Relaxed structures: Ca4Bi4O8IBr3

In Ca4Bi4O8IBr3, a fraction x of the Br atoms was replaced by Cl. Every composition used one cell of 20 atoms with 3 of these sites, and the atoms and the lattice relaxed.

Ca4Bi4O8IBr3 (Cm), relaxed in HSE06 (VASP):
{"group": "Cm", "cell": {"a": 11.364, "b": 11.186, "c": 7.015, "beta": 112.95}, "sites": [["Bi", "2a", 0.3343, 0, 0.8395], ["Bi", "2a", 0.3369, 0.5, 0.8362], ["Bi", "4b", 0.4145, 0.251, 0.1626], ["Br", "2a", 0.0077, 0, 0.5168], ["Br", "4b", 0.2434, 0.2501, 0.4837], ["Ca", "2a", 0.1653, 0.5, 0.1686], ["Ca", "2a", 0.1664, 0, 0.1767], ["Ca", "4b", 0.0846, 0.2482, 0.8288], ["I", "2a", 0.0042, 0.5, 0.5107], ["O", "4b", 0.2568, 0.3751, 0.9987], ["O", "4b", 0.2569, 0.125, 0.004], ["O", "4b", 0.4924, 0.1258, 0.9982], ["O", "4b", 0.4939, 0.3756, 0.9998]]}

Ca4Bi4O8IBr2Cl (P1), relaxed in PBEsol (VASP):
20
Lattice="1.5392 -6.5751 -0.0261 -4.5812 -3.2963 -5.5788 4.5977 3.2571 -5.5684" pbc="T T T"
Br -0.26 -4.168 -9.779
Ca 0.664 -0.986 -9.723
O 0.353 -7.414 -8.391
O 1.222 0.778 -8.351
Ca 0.925 -5.66 -7.017
Bi -1.64 -2.505 -6.98
Cl 1.741 -2.482 -7.04
Bi 2.931 0.743 -6.942
O 0.339 -7.415 -5.61
O 2.741 -5.735 -5.6
O -3.356 -2.495 -5.568
O 3.414 2.409 -5.559
Bi -1.384 -7.402 -4.205
I -0.301 -4.145 -4.185
Bi 3.227 -4.066 -4.212
Ca 0.625 -0.889 -4.179
O 0.336 -7.427 -2.796
O 1.212 0.849 -2.79
Ca 0.943 -5.685 -1.395
Br 1.824 -2.448 -1.412

Ca4Bi4O8IBr2Cl (P1), relaxed in r2SCAN (VASP):
20
Lattice="1.5885 -6.6674 -0.0313 -4.6185 -3.3212 -5.6096 4.6382 3.2736 -5.5968" pbc="T T T"
Br -0.239 -4.231 -9.827
Ca 0.678 -1.01 -9.773
O 0.386 -7.525 -8.441
O 1.242 0.783 -8.395
Ca 0.966 -5.745 -7.062
Cl 1.777 -2.516 -7.084
Bi -1.665 -2.514 -7.017
Bi 2.945 0.752 -6.978
O 0.371 -7.524 -5.646
O 2.811 -5.82 -5.635
O -3.376 -2.506 -5.598
O 3.437 2.412 -5.587
Bi -1.347 -7.514 -4.233
I -0.28 -4.202 -4.21
Bi 3.305 -4.158 -4.24
Ca 0.634 -0.906 -4.2
O 0.366 -7.534 -2.816
O 1.232 0.859 -2.806
Ca 0.984 -5.767 -1.408
Br 1.855 -2.485 -1.419

Ca4Bi4O8IBrCl2 (Cm), relaxed in PBEsol (VASP):
{"group": "Cm", "cell": {"a": 11.274, "b": 11.129, "c": 6.654, "beta": 111.27}, "sites": [["Bi", "2a", 0.3353, 0, 0.8327], ["Bi", "2a", 0.339, 0.5, 0.8262], ["Bi", "4b", 0.4149, 0.2516, 0.1724], ["Br", "2a", 0.0115, 0, 0.5134], ["Ca", "2a", 0.161, 0.5, 0.171], ["Ca", "2a", 0.1625, 0, 0.1873], ["Ca", "4b", 0.0923, 0.2475, 0.8216], ["Cl", "4b", 0.2299, 0.2458, 0.4835], ["I", "2a", 0.009, 0.5, 0.5105], ["O", "4b", 0.2569, 0.3751, 0.0014], ["O", "4b", 0.2573, 0.1248, 0.0119], ["O", "4b", 0.4939, 0.1267, 0.9936], ["O", "4b", 0.4956, 0.3755, 0.995]]}

Ca4Bi4O8IBrCl2 (Cm), relaxed in r2SCAN (VASP):
{"group": "Cm", "cell": {"a": 11.361, "b": 11.187, "c": 6.747, "beta": 110.97}, "sites": [["Bi", "2a", 0.3364, 0, 0.8366], ["Bi", "2a", 0.3404, 0.5, 0.8303], ["Bi", "4b", 0.4134, 0.2515, 0.1683], ["Br", "2a", 0.0119, 0, 0.5143], ["Ca", "2a", 0.1606, 0.5, 0.1707], ["Ca", "2a", 0.1623, 0, 0.1874], ["Ca", "4b", 0.0924, 0.2474, 0.8219], ["Cl", "4b", 0.2305, 0.2456, 0.4827], ["I", "2a", 0.0093, 0.5, 0.511], ["O", "4b", 0.2578, 0.3751, 0.0013], ["O", "4b", 0.258, 0.1248, 0.0113], ["O", "4b", 0.4928, 0.1267, 0.9938], ["O", "4b", 0.4947, 0.3756, 0.9954]]}

Ca4Bi4O8ICl3 (Cm), unstable to distortion according to a learned potential, relaxed in PBEsol (VASP):
{"group": "Cm", "cell": {"a": 11.29, "b": 11.109, "c": 6.533, "beta": 109.85}, "sites": [["Bi", "2a", 0.335, 0, 0.8327], ["Bi", "2a", 0.3424, 0.5, 0.8217], ["Bi", "4b", 0.4124, 0.2522, 0.1738], ["Ca", "2a", 0.155, 0.5, 0.1622], ["Ca", "2a", 0.1582, 0, 0.1954], ["Ca", "4b", 0.0959, 0.2451, 0.8191], ["Cl", "2a", 0.0234, 0, 0.5237], ["Cl", "4b", 0.2257, 0.2423, 0.4822], ["I", "2a", 0.0134, 0.5, 0.5129], ["O", "4b", 0.2573, 0.375, 0.999], ["O", "4b", 0.2577, 0.1245, 0.0182], ["O", "4b", 0.4918, 0.1279, 0.9896], ["O", "4b", 0.4954, 0.3762, 0.9938]]}

Ca4Bi4O8ICl3 (Cm), unstable to distortion according to a learned potential, relaxed in r2SCAN (VASP):
{"group": "Cm", "cell": {"a": 11.38, "b": 11.167, "c": 6.616, "beta": 109.55}, "sites": [["Bi", "2a", 0.3362, 0, 0.8366], ["Bi", "2a", 0.3438, 0.5, 0.8254], ["Bi", "4b", 0.411, 0.2523, 0.1699], ["Ca", "2a", 0.1549, 0.5, 0.1622], ["Ca", "2a", 0.158, 0, 0.1956], ["Ca", "4b", 0.096, 0.2451, 0.8191], ["Cl", "2a", 0.0235, 0, 0.524], ["Cl", "4b", 0.226, 0.2427, 0.4817], ["I", "2a", 0.014, 0.5, 0.5134], ["O", "4b", 0.2582, 0.375, 0.9987], ["O", "4b", 0.2583, 0.1246, 0.0175], ["O", "4b", 0.4909, 0.1279, 0.9903], ["O", "4b", 0.4945, 0.3763, 0.9941]]}
